Relaxed structures: Li2Sr2Mg2O5

One point defect at a time was put into Li2Sr2Mg2O5: O vacancy (next to 6 Sr); Sr vacancy; O interstitial. The perfect cell has 33 atoms. Its lattice was held, and the atoms relaxed.

A neutral O vacancy (next to 6 Sr) in Li2Sr2Mg2O5 (P-3m1), 33-atom cell, relaxed in PBE (VASP):
{"group": "P-31m", "cell": {"a": 5.79, "c": 13.699}, "sites": [["Li", "6k", 0, 0.3328, 0.548], ["Mg", "2e", 0, 0, 0.3176], ["Mg", "4h", "1/3", "2/3", 0.3193], ["O", "2c", "1/3", "2/3", 0], ["O", "6k", 0, 0.3323, 0.7663], ["O", "6k", 0, 0.3338, 0.4037], ["Sr", "6k", 0, 0.3381, 0.1182]]}

A neutral Sr vacancy in Li2Sr2Mg2O5 (P-3m1), 33-atom cell, spin-polarized, relaxed in PBE (VASP):
{"group": "P31m", "cell": {"a": 5.79, "c": 13.699}, "sites": [["Li", "1a", 0, 0, 0.5474], ["Li", "2b", "1/3", "2/3", 0.5512], ["Li", "3c", 0, 0.3376, 0.4479], ["Mg", "3c", 0, 0.6658, 0.6843], ["Mg", "3c", 0, 0.6836, 0.3106], ["O", "1a", 0, 0, 0.4014], ["O", "1a", 0, 0, 0.7628], ["O", "2b", "1/3", "2/3", 0.4069], ["O", "2b", "1/3", "2/3", 0.7661], ["O", "3c", 0, 0.3348, 0.5957], ["O", "3c", 0, 0.3511, 0.2435], ["O", "3c", 0, 0.6463, 0.995], ["Sr", "2b", "1/3", "2/3", 0.1152], ["Sr", "3c", 0, 0.3254, 0.8876]]}

A neutral O interstitial in Li2Sr2Mg2O5 (P-3m1), 33-atom cell, relaxed in PBE (VASP):
34
Lattice="5.0145 2.8951 0 5.0145 -2.8951 0 0 0 -13.6994" pbc="T T T"
Sr 5.035 -0.961 -12.163
Sr 1.685 -0.949 -12.163
Sr 3.355 1.937 -12.172
O 1.681 0.97 -10.57
O 5.008 0.971 -10.597
O 8.359 0.957 -10.597
Mg 3.331 -0.019 -9.445
Mg 6.663 0 -9.445
Mg 4.986 2.879 -9.437
O 4.957 -0.96 -8.304
O 6.661 1.878 -8.304
O 3.331 1.923 -8.233
Li 1.625 0.938 -7.642
Li 4.984 0.92 -7.637
Li 8.303 0.961 -7.637
Li 4.845 -0.95 -6.328
Li 6.614 1.776 -6.328
Li 3.507 2.025 -6.272
O 1.028 0.593 -5.876
O 3.258 -1.856 -5.588
O 5.036 0.855 -5.588
O 2.181 1.259 -5.193
Mg 3.498 -0.081 -4.379
Mg 6.693 0.175 -4.379
Mg 4.957 2.862 -4.285
O 1.691 -0.958 -3.205
O 5.03 -0.952 -3.205
O 3.488 2.014 -3.1
Sr 1.724 0.995 -1.688
Sr 3.376 -1.893 -1.575
Sr 5.063 0.976 -1.575
O 0.041 0.024 -0.041
O 3.364 0.024 -0.026
O 6.717 0.006 -0.026
